Tetragonal YNi4Zn4Al4 from first principles

The starting structure is that of YCu4Al8 (I4/mmm), with Cu replaced by Ni, and the Al on one of its sites replaced by Zn.

Method
VASP relaxed the atoms and the lattice in PBE, with PBE PAW potentials (Al, Ni_pv, Zn, Y_sv), a 520 eV cutoff, Gaussian smearing of 0.1 eV and 6×6×6 k-points along the computed cell's own vectors. The spins are collinear and spin–orbit coupling is left out, so no moment has an orbital part. An atom's moment is the part within a sphere round it, so the atoms' moments needn't add up to the cell's.

Computing times, on virtual CPUs of a shared Intel Xeon server
Method | k-points | Work | Runs | Total CPU time
PBE (VASP) | 6×6×6 | 1 cell of 13 atoms, relaxed | 6 | 5.1 h
A total includes any relaxation, mostly from another method's geometry, and further runs for band edges, spin states, other properties or references, whose cells and meshes can differ.

The PBE formation energy is against the pure elements, each relaxed by the same method, and has no fitted corrections. In a test on known compounds, such values lay typically 0.05 eV per atom from measured enthalpies, and over 0.18 in one case of ten. It doesn't show whether the crystal is stable against other compounds.

Structure
The crystal is tetragonal (I4/mmm). Its 13-atom cell in POSCAR format:
YNi4Zn4Al4
1.0
-4.3125 4.3125 2.487
4.3125 -4.3125 2.487
4.3125 4.3125 -2.487
Al Ni Zn Y
4 4 4 1
Direct
0.6571 0 0.6571
0 0.3429 0.3429
0 0.6571 0.6571
0.3429 0 0.3429
0 0.5 0
0.5 0.5 0.5
0 0 0.5
0.5 0 0
0.7185 0.5 0.2185
0.5 0.2815 0.7815
0.5 0.7185 0.2185
0.2815 0.5 0.7815
0 0 0

Spin moments in μB, in the same order of atoms:
PBE: 0.00 0.00 0.00 0.00 0.00 0.00 0.00 0.00 0.00 0.00 0.00 0.00 0.00

Results
Net spin moment of the 13-atom cell: PBE gives 0.00 μB
Formation energy: PBE gives −0.451 eV/atom
Volume: PBE gives 14.23 Å³ per atom

In PBE the state given has no atom with a moment of 0.1 μB or more, and no gap or one of under 0.1 eV. Its spins started with sizes of 1.5 μB on Ni. The crystal was first relaxed from a start with parallel spins, and two other patterns of signs were then tried at that geometry. Both ended with much the same moments as the first. An order that wasn't tried may lie lower. The relaxation kept the symmetry of the atoms and their starting spins. Any distortions of under 0.02 Å were then averaged out.